Relaxed structures: CdO

In CdO, a fraction x of the Cd atoms was replaced by Sr. Every composition used one cell of 8 atoms with 4 of these sites, and the atoms and the lattice relaxed.

CdO (Fm-3m), relaxed in PBE+D3(BJ) (CP2K):
{"group": "Fm-3m", "cell": {"a": 4.748}, "sites": [["Cd", "4a", 0, 0, 0], ["O", "4b", 0, 0, 0.5]]}

SrCd3O4 (Pm-3m), relaxed in PBEsol (VASP):
{"group": "Pm-3m", "cell": {"a": 4.817}, "sites": [["Cd", "3c", 0, 0.5, 0.5], ["O", "1b", 0.5, 0.5, 0.5], ["O", "3d", 0, 0, 0.5], ["Sr", "1a", 0, 0, 0]]}

SrCd3O4 (Pm-3m), relaxed in LDA (GPAW):
{"group": "Pm-3m", "cell": {"a": 4.743}, "sites": [["Cd", "3c", 0, 0.5, 0.5], ["O", "1b", 0.5, 0.5, 0.5], ["O", "3d", 0, 0, 0.5], ["Sr", "1a", 0, 0, 0]]}

SrCd3O4 (Pm-3m), relaxed in r2SCAN (VASP):
{"group": "Pm-3m", "cell": {"a": 4.837}, "sites": [["Cd", "3c", 0, 0.5, 0.5], ["O", "1b", 0.5, 0.5, 0.5], ["O", "3d", 0, 0, 0.5], ["Sr", "1a", 0, 0, 0]]}

SrCd3O4 (Pm-3m), relaxed in PBE+D3(BJ) (CP2K):
{"group": "Pm-3m", "cell": {"a": 4.865}, "sites": [["Cd", "3c", 0, 0.5, 0.5], ["O", "1b", 0.5, 0.5, 0.5], ["O", "3d", 0, 0, 0.5], ["Sr", "1a", 0, 0, 0]]}

SrCdO2 (P4/mmm), relaxed in PBEsol (VASP):
{"group": "P4/mmm", "cell": {"a": 3.493, "c": 4.901}, "sites": [["Cd", "1d", 0.5, 0.5, 0.5], ["O", "1b", 0, 0, 0.5], ["O", "1c", 0.5, 0.5, 0], ["Sr", "1a", 0, 0, 0]]}

SrO (Fm-3m), relaxed in PBE+D3(BJ) (CP2K):
{"group": "Fm-3m", "cell": {"a": 5.186}, "sites": [["O", "4b", 0, 0, 0.5], ["Sr", "4a", 0, 0, 0]]}
